Relaxed structures: Cu2MnSiS3Se

Hydrostatic pressure was applied to Cu2MnSiS3Se. The atoms and the lattice relaxed at each pressure.

Cu2MnSiS3Se (Cm), spin-polarized, relaxed in HSE06 (VASP):
{"group": "Cm", "cell": {"a": 7.73, "b": 7.7, "c": 6.485, "beta": 126.01}, "sites": [["Cu", "4b", 0.0002, 0.2367, 0.9999], ["Mn", "2a", 0.0074, 0.5, 0.5262], ["S", "2a", 0.1158, 0, 0.2714], ["S", "4b", 0.1332, 0.2232, 0.7601], ["Se", "2a", 0.1527, 0.5, 0.2584], ["Si", "2a", 0.0159, 0, 0.5165]]}

Cu2MnSiS3Se (Cm), spin-polarized, relaxed in PBEsol (VASP):
{"group": "Cm", "cell": {"a": 7.585, "b": 7.568, "c": 6.386, "beta": 125.94}, "sites": [["Cu", "4b", 0.0002, 0.2356, 0.9983], ["Mn", "2a", 0.0082, 0.5, 0.5307], ["S", "2a", 0.1208, 0, 0.267], ["S", "4b", 0.1353, 0.2294, 0.7638], ["Se", "2a", 0.1431, 0.5, 0.2554], ["Si", "2a", 0.0156, 0, 0.5154]]}

Cu2MnSiS3Se (Cm), spin-polarized, relaxed in optPBE-vdW (VASP):
{"group": "Cm", "cell": {"a": 7.734, "b": 7.704, "c": 6.534, "beta": 125.81}, "sites": [["Cu", "4b", 0.4998, 0.2652, 0.9985], ["Mn", "2a", 0.0086, 0.5, 0.5289], ["S", "2a", 0.1216, 0, 0.2726], ["S", "4b", 0.1331, 0.2277, 0.76], ["Se", "2a", 0.1467, 0.5, 0.2581], ["Si", "2a", 0.0159, 0, 0.516]]}

Cu2MnSiS3Se (Cm), at 2.5 GPa, spin-polarized, relaxed in HSE06 (VASP):
{"group": "Cm", "cell": {"a": 7.658, "b": 7.634, "c": 6.405, "beta": 126.15}, "sites": [["Cu", "4b", 0.0001, 0.2364, 0.9997], ["Mn", "2a", 0.0082, 0.5, 0.5278], ["S", "2a", 0.1164, 0, 0.2701], ["S", "4b", 0.1338, 0.2239, 0.7613], ["Se", "2a", 0.1507, 0.5, 0.2567], ["Si", "2a", 0.0156, 0, 0.5159]]}

Cu2MnSiS3Se (Cm), at 2.5 GPa, spin-polarized, relaxed in PBEsol (VASP):
{"group": "Cm", "cell": {"a": 7.52, "b": 7.506, "c": 6.322, "beta": 126.04}, "sites": [["Cu", "4b", 0.4999, 0.2648, 0.9982], ["Mn", "2a", 0.0094, 0.5, 0.5321], ["S", "2a", 0.1221, 0, 0.267], ["S", "4b", 0.1353, 0.2298, 0.7641], ["Se", "2a", 0.1415, 0.5, 0.2542], ["Si", "2a", 0.0153, 0, 0.5147]]}

Cu2MnSiS3Se (Cm), at 2.5 GPa, spin-polarized, relaxed in r2SCAN (VASP):
{"group": "Cm", "cell": {"a": 7.602, "b": 7.592, "c": 6.369, "beta": 126.16}, "sites": [["Cu", "4b", 0.4994, 0.2647, 0.9985], ["Mn", "2a", 0.0099, 0.5, 0.5303], ["S", "2a", 0.1182, 0, 0.2679], ["S", "4b", 0.1347, 0.226, 0.7637], ["Se", "2a", 0.1466, 0.5, 0.2544], ["Si", "2a", 0.0157, 0, 0.5156]]}

Cu2MnSiS3Se (Cm), at 2.5 GPa, spin-polarized, relaxed in optPBE-vdW (VASP):
{"group": "Cm", "cell": {"a": 7.657, "b": 7.629, "c": 6.456, "beta": 125.92}, "sites": [["Cu", "4b", 0.4995, 0.2657, 0.9983], ["Mn", "2a", 0.0097, 0.5, 0.5302], ["S", "2a", 0.1228, 0, 0.2722], ["S", "4b", 0.1333, 0.2283, 0.7608], ["Se", "2a", 0.145, 0.5, 0.2565], ["Si", "2a", 0.0156, 0, 0.5154]]}

Cu2MnSiS3Se (Cm), at 5 GPa, spin-polarized, relaxed in HSE06 (VASP):
{"group": "Cm", "cell": {"a": 7.596, "b": 7.578, "c": 6.336, "beta": 126.27}, "sites": [["Cu", "4b", 0.4997, 0.264, 0.9994], ["Mn", "2a", 0.0093, 0.5, 0.5292], ["S", "2a", 0.1173, 0, 0.2694], ["S", "4b", 0.1341, 0.2243, 0.7623], ["Se", "2a", 0.1491, 0.5, 0.2551], ["Si", "2a", 0.0153, 0, 0.5154]]}

Cu2MnSiS3Se (Cm), at 5 GPa, spin-polarized, relaxed in PBEsol (VASP):
{"group": "Cm", "cell": {"a": 7.462, "b": 7.455, "c": 6.264, "beta": 126.15}, "sites": [["Cu", "4b", 0.4995, 0.2654, 0.998], ["Mn", "2a", 0.0111, 0.5, 0.5337], ["S", "2a", 0.1237, 0, 0.2674], ["S", "4b", 0.135, 0.2301, 0.7643], ["Se", "2a", 0.1399, 0.5, 0.2528], ["Si", "2a", 0.0149, 0, 0.5139]]}

Cu2MnSiS3Se (Cm), at 5 GPa, spin-polarized, relaxed in r2SCAN (VASP):
{"group": "Cm", "cell": {"a": 7.541, "b": 7.537, "c": 6.307, "beta": 126.24}, "sites": [["Cu", "4b", 0.4994, 0.265, 0.9984], ["Mn", "2a", 0.0105, 0.5, 0.5319], ["S", "2a", 0.119, 0, 0.2673], ["S", "4b", 0.135, 0.2263, 0.7641], ["Se", "2a", 0.1451, 0.5, 0.2534], ["Si", "2a", 0.0153, 0, 0.5149]]}

Cu2MnSiS3Se (Cm), at 5 GPa, spin-polarized, relaxed in optPBE-vdW (VASP):
{"group": "Cm", "cell": {"a": 7.589, "b": 7.568, "c": 6.389, "beta": 126.04}, "sites": [["Cu", "4b", 0.4988, 0.2665, 0.9982], ["Mn", "2a", 0.0117, 0.5, 0.5317], ["S", "2a", 0.1246, 0, 0.2726], ["S", "4b", 0.133, 0.2286, 0.7614], ["Se", "2a", 0.1433, 0.5, 0.2545], ["Si", "2a", 0.0153, 0, 0.5147]]}

Cu2MnSiS3Se (Cm), at 7.5 GPa, spin-polarized, relaxed in HSE06 (VASP):
{"group": "Cm", "cell": {"a": 7.543, "b": 7.531, "c": 6.274, "beta": 126.42}, "sites": [["Cu", "4b", 0.4991, 0.2644, 0.9992], ["Mn", "2a", 0.0109, 0.5, 0.5309], ["S", "2a", 0.1186, 0, 0.2691], ["S", "4b", 0.1341, 0.2246, 0.763], ["Se", "2a", 0.1476, 0.5, 0.2534], ["Si", "2a", 0.0151, 0, 0.5147]]}

Cu2MnSiS3Se (Cm), at 7.5 GPa, spin-polarized, relaxed in PBEsol (VASP):
{"group": "Cm", "cell": {"a": 7.41, "b": 7.407, "c": 6.218, "beta": 126.3}, "sites": [["Cu", "4b", 0.4981, 0.2669, 0.9978], ["Mn", "2a", 0.0149, 0.5, 0.5352], ["S", "2a", 0.127, 0, 0.2697], ["S", "4b", 0.1337, 0.2303, 0.7645], ["Se", "2a", 0.1384, 0.5, 0.2499], ["Si", "2a", 0.0147, 0, 0.5131]]}

Cu2MnSiS3Se (Cm), at 7.5 GPa, spin-polarized, relaxed in r2SCAN (VASP):
{"group": "Cm", "cell": {"a": 7.486, "b": 7.493, "c": 6.248, "beta": 126.32}, "sites": [["Cu", "4b", 0.4993, 0.2651, 0.9985], ["Mn", "2a", 0.0114, 0.5, 0.5338], ["S", "2a", 0.1198, 0, 0.2667], ["S", "4b", 0.1351, 0.2266, 0.7643], ["Se", "2a", 0.1436, 0.5, 0.2524], ["Si", "2a", 0.0149, 0, 0.5141]]}

Cu2MnSiS3Se (Cm), at 7.5 GPa, spin-polarized, relaxed in optPBE-vdW (VASP):
{"group": "Cm", "cell": {"a": 7.529, "b": 7.515, "c": 6.331, "beta": 126.2}, "sites": [["Cu", "4b", 0.4976, 0.2678, 0.998], ["Mn", "2a", 0.015, 0.5, 0.5335], ["S", "2a", 0.1273, 0, 0.2741], ["S", "4b", 0.1321, 0.2288, 0.7618], ["Se", "2a", 0.1417, 0.5, 0.2517], ["Si", "2a", 0.0151, 0, 0.5138]]}
